Relaxed structures: AgCu3

Films of AgCu3 with (110) faces were cut to different thicknesses. Each has the bulk's composition, and bare surfaces. Indices refer to the conventional cell of the ordered crystal (P4/mmm). On the cubic axes of the simpler crystal in which Cu and Ag aren't told apart, (110) is of the type {100}. The in-plane lattice was held at the bulk's, and all atoms relaxed.

AgCu3 (P4/mmm), relaxed in r2SCAN:
{"group": "P4/mmm", "cell": {"a": 2.745, "c": 13.734}, "sites": [["Ag", "2h", 0.5, 0.5, 0.3617], ["Cu", "1a", 0, 0, 0], ["Cu", "1b", 0, 0, 0.5], ["Cu", "2g", 0, 0, 0.2232], ["Cu", "2h", 0.5, 0.5, 0.1116]]}

AgCu3 (P4/mmm), relaxed in PBEsol:
{"group": "P4/mmm", "cell": {"a": 2.718, "c": 13.759}, "sites": [["Ag", "2h", 0.5, 0.5, 0.3627], ["Cu", "1a", 0, 0, 0], ["Cu", "1b", 0, 0, 0.5], ["Cu", "2g", 0, 0, 0.2253], ["Cu", "2h", 0.5, 0.5, 0.1126]]}

The (110) surface of AgCu3 (P4/mmm), 3.8 Å film, relaxed in r2SCAN:
16
Lattice="13.7332 0 0 0 3.8826 0 0 0 14.907" pbc="T T F"
Ag 4.941 0 6.406
Ag 8.792 0 6.406
Cu 1.485 0 6.51
Cu 12.248 0 6.51
Cu 0 1.941 6.513
Cu 3.054 1.941 6.619
Cu 10.679 1.941 6.619
Cu 6.867 1.941 6.7
Cu 6.867 0 8.207
Cu 3.054 0 8.288
Cu 10.679 0 8.288
Cu 0 0 8.394
Cu 1.485 1.941 8.397
Cu 12.248 1.941 8.397
Ag 4.941 1.941 8.501
Ag 8.792 1.941 8.501

The (110) surface of AgCu3 (P4/mmm), 3.8 Å film, relaxed in PBEsol:
16
Lattice="13.7572 0 0 0 3.8435 0 0 0 14.907" pbc="T T F"
Ag 4.99 0 6.41
Ag 8.767 0 6.41
Cu 1.534 0 6.533
Cu 12.223 0 6.533
Cu 0 1.922 6.537
Cu 3.128 1.922 6.618
Cu 10.63 1.922 6.618
Cu 6.879 1.922 6.679
Cu 6.879 0 8.228
Cu 3.128 0 8.289
Cu 10.63 0 8.289
Cu 0 0 8.37
Cu 1.534 1.922 8.374
Cu 12.223 1.922 8.374
Ag 4.99 1.922 8.497
Ag 8.767 1.922 8.497

The (110) surface of AgCu3 (P4/mmm), 5.7 Å film, relaxed in r2SCAN:
24
Lattice="13.7332 0 0 0 3.8826 0 0 0 16.8139" pbc="T T F"
Ag 4.949 0 6.376
Ag 8.784 0 6.376
Cu 1.514 0 6.536
Cu 12.22 0 6.536
Cu 0 1.941 6.497
Cu 3.034 1.941 6.563
Cu 10.699 1.941 6.563
Cu 6.867 1.941 6.667
Cu 0 0 8.407
Cu 3.099 0 8.407
Cu 6.867 0 8.407
Cu 10.635 0 8.407
Cu 1.507 1.941 8.407
Ag 4.937 1.941 8.407
Ag 8.796 1.941 8.407
Cu 12.226 1.941 8.407
Cu 6.867 1.941 10.147
Cu 1.514 0 10.278
Cu 12.22 0 10.278
Cu 0 1.941 10.317
Cu 3.034 1.941 10.251
Cu 10.699 1.941 10.251
Ag 4.949 0 10.438
Ag 8.784 0 10.438

The (110) surface of AgCu3 (P4/mmm), 5.7 Å film, relaxed in PBEsol:
24
Lattice="13.7572 0 0 0 3.8435 0 0 0 16.8139" pbc="T T F"
Ag 4.998 0 6.389
Ag 8.759 0 6.389
Cu 1.563 0 6.583
Cu 12.194 0 6.583
Cu 0 1.922 6.554
Cu 3.113 1.922 6.584
Cu 6.879 1.922 6.628
Cu 10.644 1.922 6.584
Cu 0 0 8.407
Cu 3.179 0 8.407
Cu 6.879 0 8.407
Cu 10.578 0 8.407
Cu 1.558 1.922 8.407
Ag 5.001 1.922 8.407
Ag 8.756 1.922 8.407
Cu 12.199 1.922 8.407
Cu 1.563 0 10.231
Cu 12.194 0 10.231
Cu 3.113 1.922 10.23
Cu 6.879 1.922 10.185
Cu 10.644 1.922 10.23
Cu 0 1.922 10.26
Ag 4.998 0 10.425
Ag 8.759 0 10.425

The (110) surface of AgCu3 (P4/mmm), 7.6 Å film, relaxed in r2SCAN:
32
Lattice="13.7332 0 0 0 3.8826 0 0 0 18.7209" pbc="T T F"
Ag 4.955 0 6.32
Ag 8.779 0 6.32
Cu 1.517 0 6.542
Cu 12.216 0 6.542
Cu 0 1.941 6.564
Cu 3.048 1.941 6.554
Cu 6.867 1.941 6.576
Cu 10.686 1.941 6.554
Cu 6.867 0 8.325
Cu 0 0 8.419
Cu 3.144 0 8.361
Cu 10.589 0 8.361
Cu 1.576 1.941 8.445
Ag 4.998 1.941 8.364
Ag 8.735 1.941 8.364
Cu 12.158 1.941 8.445
Cu 1.576 0 10.276
Cu 12.158 0 10.276
Cu 0 1.941 10.302
Ag 4.998 0 10.357
Ag 8.735 0 10.357
Cu 3.144 1.941 10.359
Cu 6.867 1.941 10.396
Cu 10.589 1.941 10.359
Cu 6.867 0 12.145
Cu 0 0 12.157
Cu 3.048 0 12.167
Cu 10.686 0 12.167
Cu 1.517 1.941 12.178
Cu 12.216 1.941 12.178
Ag 4.955 1.941 12.4
Ag 8.779 1.941 12.4

The (110) surface of AgCu3 (P4/mmm), 7.6 Å film, relaxed in PBEsol:
32
Lattice="13.7572 0 0 0 3.8435 0 0 0 18.7209" pbc="T T F"
Ag 4.979 0 6.349
Ag 8.778 0 6.349
Cu 1.541 0 6.578
Cu 12.216 0 6.578
Cu 0 1.922 6.596
Cu 3.09 1.922 6.579
Cu 6.879 1.922 6.578
Cu 10.667 1.922 6.579
Cu 6.879 0 8.336
Cu 0 0 8.431
Cu 3.183 0 8.377
Cu 10.574 0 8.377
Ag 5.028 1.922 8.372
Ag 8.73 1.922 8.372
Cu 1.595 1.922 8.45
Cu 12.162 1.922 8.45
Cu 1.595 0 10.271
Ag 5.028 0 10.349
Ag 8.73 0 10.349
Cu 12.162 0 10.271
Cu 0 1.922 10.29
Cu 3.183 1.922 10.344
Cu 10.574 1.922 10.344
Cu 6.879 1.922 10.385
Cu 0 0 12.125
Cu 3.09 0 12.142
Cu 6.879 0 12.143
Cu 10.667 0 12.142
Cu 1.541 1.922 12.143
Cu 12.216 1.922 12.143
Ag 4.979 1.922 12.372
Ag 8.778 1.922 12.372

The (110) surface of AgCu3 (P4/mmm), 9.5 Å film, relaxed in r2SCAN:
40
Lattice="13.7332 0 0 0 3.8826 0 0 0 20.6278" pbc="T T F"
Ag 4.929 0 6.25
Ag 8.804 0 6.25
Cu 6.867 1.941 6.449
Cu 1.501 0 6.622
Cu 12.233 0 6.622
Cu 0 1.941 6.64
Cu 3.035 1.941 6.551
Cu 10.699 1.941 6.551
Cu 6.867 0 8.181
Ag 5.033 1.941 8.289
Ag 8.701 1.941 8.289
Cu 3.194 0 8.359
Cu 10.539 0 8.359
Cu 0 0 8.517
Cu 1.604 1.941 8.475
Cu 12.129 1.941 8.475
Cu 1.668 0 10.314
Ag 5.099 0 10.314
Ag 8.634 0 10.314
Cu 12.065 0 10.314
Cu 0 1.941 10.314
Cu 3.236 1.941 10.314
Cu 6.867 1.941 10.314
Cu 10.497 1.941 10.314
Cu 0 0 12.111
Cu 1.604 1.941 12.153
Cu 12.129 1.941 12.153
Cu 3.194 0 12.269
Cu 10.539 0 12.269
Ag 5.033 1.941 12.338
Ag 8.701 1.941 12.338
Cu 6.867 0 12.447
Cu 1.501 0 14.006
Cu 12.233 0 14.006
Cu 0 1.941 13.987
Cu 3.035 1.941 14.076
Cu 10.699 1.941 14.076
Cu 6.867 1.941 14.179
Ag 4.929 0 14.378
Ag 8.804 0 14.378

The (110) surface of AgCu3 (P4/mmm), 9.5 Å film, relaxed in PBEsol:
40
Lattice="13.7572 0 0 0 3.8435 0 0 0 20.6278" pbc="T T F"
Ag 4.959 0 6.291
Ag 8.798 0 6.291
Cu 6.879 1.922 6.469
Cu 3.08 1.922 6.587
Cu 10.677 1.922 6.587
Cu 1.527 0 6.665
Cu 12.23 0 6.665
Cu 0 1.922 6.686
Cu 6.879 0 8.209
Ag 5.06 1.922 8.31
Ag 8.697 1.922 8.31
Cu 3.231 0 8.382
Cu 10.526 0 8.382
Cu 0 0 8.533
Cu 1.624 1.922 8.494
Cu 12.133 1.922 8.494
Cu 1.683 0 10.314
Ag 5.12 0 10.314
Ag 8.637 0 10.314
Cu 12.075 0 10.314
Cu 0 1.922 10.314
Cu 3.27 1.922 10.314
Cu 6.879 1.922 10.314
Cu 10.487 1.922 10.314
Cu 0 0 12.095
Cu 1.624 1.922 12.134
Cu 12.133 1.922 12.134
Cu 3.231 0 12.246
Cu 10.526 0 12.246
Ag 5.06 1.922 12.318
Ag 8.697 1.922 12.318
Cu 6.879 0 12.419
Cu 0 1.922 13.942
Cu 1.527 0 13.963
Cu 12.23 0 13.963
Cu 3.08 1.922 14.041
Cu 10.677 1.922 14.041
Cu 6.879 1.922 14.159
Ag 4.959 0 14.337
Ag 8.798 0 14.337
